Relaxed structures: Mn2SeTe

Biaxial strain was applied to Mn2SeTe in the (0001) plane. Positive strain is tensile. Indices refer to the conventional cell of the ordered crystal (P-6m2). The atoms and the rest of the lattice relaxed, so that the only stress is the imposed one.

Mn2SeTe (P-6m2), -1.6% biaxial strain in the (0001) plane, spin-polarized, relaxed in PBE (GPAW):
{"group": "P-6m2", "cell": {"a": 3.858, "c": 6.417}, "sites": [["Mn", "2h", "1/3", "2/3", 0.2314], ["Se", "1a", 0, 0, 0], ["Te", "1f", "2/3", "1/3", 0.5]]}

Mn2SeTe (P-6m2), -0.8% biaxial strain in the (0001) plane, spin-polarized, relaxed in PBE (GPAW):
{"group": "P-6m2", "cell": {"a": 3.889, "c": 6.378}, "sites": [["Mn", "2h", "1/3", "2/3", 0.2681], ["Se", "1b", 0, 0, 0.5], ["Te", "1e", "2/3", "1/3", 0]]}

Mn2SeTe (P-6m2), +0.8% biaxial strain in the (0001) plane, spin-polarized, relaxed in PBE (GPAW):
{"group": "P-6m2", "cell": {"a": 3.952, "c": 6.3}, "sites": [["Mn", "2h", "1/3", "2/3", 0.2327], ["Se", "1a", 0, 0, 0], ["Te", "1f", "2/3", "1/3", 0.5]]}

Mn2SeTe (P-6m2), +1.6% biaxial strain in the (0001) plane, spin-polarized, relaxed in PBE (GPAW):
{"group": "P-6m2", "cell": {"a": 3.983, "c": 6.26}, "sites": [["Mn", "2h", "1/3", "2/3", 0.2332], ["Se", "1a", 0, 0, 0], ["Te", "1f", "2/3", "1/3", 0.5]]}

Mn2SeTe (P-6m2), +1.6% biaxial strain in the (0001) plane, other dimensions held, spin-polarized, relaxed in PBE (GPAW):
{"group": "P-6m2", "cell": {"a": 3.983, "c": 6.339}, "sites": [["Mn", "2h", "1/3", "2/3", 0.2669], ["Se", "1b", 0, 0, 0.5], ["Te", "1e", "2/3", "1/3", 0]]}
